Relaxed structures: NiPt

One point defect at a time was put into NiPt: Pt vacancy; H interstitial. The perfect cell has 32 atoms. Its lattice was held, and the atoms relaxed.

A neutral Pt vacancy in NiPt (P4/mmm), 32-atom cell, spin-polarized, relaxed in PBE:
{"group": "I4/mmm", "cell": {"a": 7.697, "c": 14.494}, "sites": [["Ni", "16n", 0, 0.2434, 0.1222], ["Ni", "16n", 0, 0.2518, 0.375], ["Pt", "2b", 0, 0, 0.5], ["Pt", "4c", 0, 0.5, 0], ["Pt", "4d", 0, 0.5, 0.25], ["Pt", "4e", 0, 0, 0.2494], ["Pt", "8f", 0.25, 0.25, 0.25], ["Pt", "8h", 0.246, 0.246, 0]]}

A neutral H interstitial in NiPt (P4/mmm), 32-atom cell, spin-polarized, relaxed in PBE:
{"group": "Fmm2", "cell": {"a": 10.886, "b": 14.494, "c": 10.886}, "sites": [["H", "4a", 0, 0, 0.1256], ["Ni", "8d", 0.1246, 0, 0.7507], ["Ni", "8d", 0.1246, 0, 0.5015], ["Ni", "8d", 0.1274, 0, 0.9987], ["Ni", "8d", 0.1274, 0, 0.2535], ["Ni", "16e", 0.1256, 0.25, 0.7517], ["Ni", "16e", 0.1256, 0.25, 0.5005], ["Pt", "8c", 0, 0.1254, 0.3769], ["Pt", "8c", 0, 0.1254, 0.8753], ["Pt", "8c", 0, 0.1255, 0.6261], ["Pt", "8c", 0, 0.128, 0.1261], ["Pt", "16e", 0.2492, 0.1254, 0.6261], ["Pt", "16e", 0.25, 0.1252, 0.8761]]}
